Relaxed structures: ZrO2

In ZrO2, one Zr atom in 8 was replaced by Nb, Hf or Ta. All runs used one cell of 24 atoms, in which the atoms and the lattice relaxed.

Nb substituting for Zr in ZrO2 (P42/nmc), 1 in 8, spin-polarized, relaxed in r2SCAN (VASP):
{"group": "I-4m2", "cell": {"a": 7.2, "c": 10.394}, "sites": [["Nb", "2a", 0, 0, 0], ["O", "8i", 0, 0.24, 0.9023], ["O", "8i", 0, 0.243, 0.399], ["O", "8i", 0, 0.2635, 0.6502], ["O", "8i", 0, 0.2636, 0.1497], ["Zr", "2b", 0, 0, 0.5], ["Zr", "4f", 0, 0.5, 0.001], ["Zr", "8h", 0.2491, 0.2509, 0.25]]}
